Relaxed structures: RhSn2

Biaxial strain was applied to RhSn2 in the (010) plane. Positive strain is tensile. The atoms and the rest of the lattice relaxed, so that the only stress is the imposed one.

RhSn2 (Cmce), relaxed in HSE06:
{"group": "Cmce", "cell": {"a": 12.285, "b": 6.296, "c": 6.283}, "sites": [["Rh", "8d", 0.1183, 0, 0], ["Sn", "8e", 0.25, 0.2457, 0.75], ["Sn", "8f", 0, 0.1652, 0.3356]]}

RhSn2 (Cmce), relaxed in HSE12:
{"group": "Cmce", "cell": {"a": 12.258, "b": 6.277, "c": 6.267}, "sites": [["Rh", "8d", 0.1185, 0, 0], ["Sn", "8e", 0.25, 0.2462, 0.75], ["Sn", "8f", 0, 0.1652, 0.3355]]}

RhSn2 (Cmce), -1% biaxial strain in the (010) plane, relaxed in r2SCAN:
{"group": "Cmce", "cell": {"a": 12.184, "b": 6.38, "c": 6.254}, "sites": [["Rh", "8d", 0.1184, 0, 0], ["Sn", "8e", 0.25, 0.2464, 0.75], ["Sn", "8f", 0, 0.1641, 0.338]]}

RhSn2 (Cmce), -1% biaxial strain in the (010) plane, relaxed in PBEsol:
{"group": "Cmce", "cell": {"a": 12.106, "b": 6.353, "c": 6.226}, "sites": [["Rh", "8d", 0.118, 0, 0], ["Sn", "8e", 0.25, 0.2443, 0.75], ["Sn", "8f", 0, 0.1637, 0.3386]]}

RhSn2 (Cmce), -1% biaxial strain in the (010) plane, relaxed in HSE06:
{"group": "Cmce", "cell": {"a": 12.163, "b": 6.343, "c": 6.22}, "sites": [["Rh", "8d", 0.1186, 0, 0], ["Sn", "8e", 0.25, 0.2455, 0.75], ["Sn", "8f", 0, 0.165, 0.3372]]}

RhSn2 (Cmce), -1% biaxial strain in the (010) plane, relaxed in HSE12:
{"group": "Cmce", "cell": {"a": 12.137, "b": 6.323, "c": 6.204}, "sites": [["Rh", "8d", 0.1188, 0, 0], ["Sn", "8e", 0.25, 0.2459, 0.75], ["Sn", "8f", 0, 0.165, 0.3372]]}

RhSn2 (Cmce), +1% biaxial strain in the (010) plane, relaxed in r2SCAN:
{"group": "Cmce", "cell": {"a": 12.43, "b": 6.28, "c": 6.381}, "sites": [["Rh", "8d", 0.1179, 0, 0], ["Sn", "8e", 0.25, 0.2472, 0.25], ["Sn", "8f", 0, 0.1645, 0.6651]]}

RhSn2 (Cmce), +1% biaxial strain in the (010) plane, relaxed in PBEsol:
{"group": "Cmce", "cell": {"a": 12.351, "b": 6.251, "c": 6.351}, "sites": [["Rh", "8d", 0.1175, 0, 0], ["Sn", "8e", 0.25, 0.245, 0.25], ["Sn", "8f", 0, 0.1638, 0.6648]]}

RhSn2 (Cmce), +1% biaxial strain in the (010) plane, relaxed in HSE06:
{"group": "Cmce", "cell": {"a": 12.409, "b": 6.247, "c": 6.346}, "sites": [["Rh", "8d", 0.1181, 0, 0], ["Sn", "8e", 0.25, 0.2461, 0.25], ["Sn", "8f", 0, 0.1653, 0.6659]]}

RhSn2 (Cmce), +1% biaxial strain in the (010) plane, relaxed in HSE12:
{"group": "Cmce", "cell": {"a": 12.382, "b": 6.23, "c": 6.329}, "sites": [["Rh", "8d", 0.1183, 0, 0], ["Sn", "8e", 0.25, 0.2465, 0.25], ["Sn", "8f", 0, 0.1654, 0.666]]}

RhSn2 (Cmce), +2% biaxial strain in the (010) plane, relaxed in r2SCAN:
{"group": "Cmce", "cell": {"a": 12.553, "b": 6.23, "c": 6.444}, "sites": [["Rh", "8d", 0.1178, 0, 0], ["Sn", "8e", 0.25, 0.2477, 0.25], ["Sn", "8f", 0, 0.1647, 0.6664]]}

RhSn2 (Cmce), +2% biaxial strain in the (010) plane, relaxed in PBEsol:
{"group": "Cmce", "cell": {"a": 12.473, "b": 6.199, "c": 6.414}, "sites": [["Rh", "8d", 0.1174, 0, 0], ["Sn", "8e", 0.25, 0.2453, 0.25], ["Sn", "8f", 0, 0.1638, 0.6662]]}

RhSn2 (Cmce), +2% biaxial strain in the (010) plane, relaxed in HSE06:
{"group": "Cmce", "cell": {"a": 12.531, "b": 6.197, "c": 6.409}, "sites": [["Rh", "8d", 0.118, 0, 0], ["Sn", "8e", 0.25, 0.2465, 0.25], ["Sn", "8f", 0, 0.1653, 0.6673]]}

RhSn2 (Cmce), +2% biaxial strain in the (010) plane, relaxed in HSE12:
{"group": "Cmce", "cell": {"a": 12.505, "b": 6.18, "c": 6.392}, "sites": [["Rh", "8d", 0.1182, 0, 0], ["Sn", "8e", 0.25, 0.2469, 0.25], ["Sn", "8f", 0, 0.1655, 0.6673]]}

RhSn2 (Cmce), +2% biaxial strain in the (010) plane, other dimensions held, relaxed in r2SCAN:
{"group": "Cmce", "cell": {"a": 12.553, "b": 6.33, "c": 6.444}, "sites": [["Rh", "8d", 0.1178, 0, 0], ["Sn", "8e", 0.25, 0.2472, 0.25], ["Sn", "8f", 0, 0.1657, 0.6661]]}

RhSn2 (Cmce), +2% biaxial strain in the (010) plane, other dimensions held, relaxed in PBEsol:
{"group": "Cmce", "cell": {"a": 12.473, "b": 6.302, "c": 6.414}, "sites": [["Rh", "8d", 0.1174, 0, 0], ["Sn", "8e", 0.25, 0.2447, 0.25], ["Sn", "8f", 0, 0.165, 0.6658]]}

RhSn2 (Cmce), +2% biaxial strain in the (010) plane, other dimensions held, relaxed in HSE06:
{"group": "Cmce", "cell": {"a": 12.531, "b": 6.296, "c": 6.409}, "sites": [["Rh", "8d", 0.118, 0, 0], ["Sn", "8e", 0.25, 0.2459, 0.25], ["Sn", "8f", 0, 0.1666, 0.6671]]}

RhSn2 (Cmce), +2% biaxial strain in the (010) plane, other dimensions held, relaxed in HSE12:
{"group": "Cmce", "cell": {"a": 12.505, "b": 6.276, "c": 6.392}, "sites": [["Rh", "8d", 0.1182, 0, 0], ["Sn", "8e", 0.25, 0.2463, 0.25], ["Sn", "8f", 0, 0.1668, 0.6672]]}
